Relaxed structures: PbBrI

Biaxial strain was applied to PbBrI in the (0001) plane. Positive strain is tensile. The atoms and the rest of the lattice relaxed, so that the only stress is the imposed one.

PbBrI (R3m), relaxed in optB88-vdW (CP2K):
{"group": "R3m", "cell": {"a": 4.578, "c": 20.035}, "sites": [["Br", "3a", 0, 0, 0.7536], ["I", "3a", 0, 0, 0.2416], ["Pb", "3a", 0, 0, 0.0047]]}

PbBrI (R3m), -1.2% biaxial strain in the (0001) plane, relaxed in rev-vdW-DF2 (VASP):
{"group": "R3m", "cell": {"a": 4.442, "c": 20.333}, "sites": [["Br", "3a", 0, 0, 0.2463], ["I", "3a", 0, 0, 0.7585], ["Pb", "3a", 0, 0, 0.9952]]}

PbBrI (R3m), -1.2% biaxial strain in the (0001) plane, relaxed in optB88-vdW (CP2K):
{"group": "R3m", "cell": {"a": 4.523, "c": 20.304}, "sites": [["Br", "3a", 0, 0, 0.2459], ["I", "3a", 0, 0, 0.7587], ["Pb", "3a", 0, 0, 0.9954]]}

PbBrI (R3m), +1.2% biaxial strain in the (0001) plane, relaxed in rev-vdW-DF2 (VASP):
{"group": "R3m", "cell": {"a": 4.55, "c": 19.789}, "sites": [["Br", "3a", 0, 0, 0.2473], ["I", "3a", 0, 0, 0.7579], ["Pb", "3a", 0, 0, 0.9948]]}

PbBrI (R3m), +1.2% biaxial strain in the (0001) plane, relaxed in optB88-vdW (CP2K):
{"group": "R3m", "cell": {"a": 4.633, "c": 19.755}, "sites": [["Br", "3a", 0, 0, 0.2469], ["I", "3a", 0, 0, 0.7581], ["Pb", "3a", 0, 0, 0.9951]]}

PbBrI (R3m), +2.4% biaxial strain in the (0001) plane, relaxed in rev-vdW-DF2 (VASP):
{"group": "R3m", "cell": {"a": 4.604, "c": 19.49}, "sites": [["Br", "3a", 0, 0, 0.7522], ["I", "3a", 0, 0, 0.2424], ["Pb", "3a", 0, 0, 0.0055]]}

PbBrI (R3m), +2.4% biaxial strain in the (0001) plane, relaxed in optB88-vdW (CP2K):
{"group": "R3m", "cell": {"a": 4.688, "c": 19.456}, "sites": [["Br", "3a", 0, 0, 0.7527], ["I", "3a", 0, 0, 0.2421], ["Pb", "3a", 0, 0, 0.0052]]}

PbBrI (R3m), +2.4% biaxial strain in the (0001) plane, other dimensions held, relaxed in rev-vdW-DF2 (VASP):
{"group": "R3m", "cell": {"a": 4.604, "c": 20.068}, "sites": [["Br", "3a", 0, 0, 0.7505], ["I", "3a", 0, 0, 0.2443], ["Pb", "3a", 0, 0, 0.0052]]}

PbBrI (R3m), +2.4% biaxial strain in the (0001) plane, other dimensions held, relaxed in optB88-vdW (CP2K):
{"group": "R3m", "cell": {"a": 4.688, "c": 20.034}, "sites": [["Br", "3a", 0, 0, 0.7511], ["I", "3a", 0, 0, 0.2439], ["Pb", "3a", 0, 0, 0.005]]}
